Relaxed structures: Pb4SSe2Te

In Pb4SSe2Te, every Pb atom was replaced by Zn, Ge, Cd or Sn. Each began in the structure of Pb4SSe2Te, and the atoms and the lattice relaxed within its symmetry.

Sn4SSe2Te (C2/m), held on the lattice of Pb4SSe2Te, relaxed in PBEsol (GPAW):
{"group": "C2/m", "cell": {"a": 14.385, "b": 4.332, "c": 7.482, "beta": 99.85}, "sites": [["S", "2c", 0, 0, 0.5], ["Se", "4i", 0.24, 0, 0.2469], ["Sn", "4i", 0.1205, 0.5, 0.3902], ["Sn", "4i", 0.1325, 0, 0.8635], ["Te", "2b", 0, 0.5, 0]]}
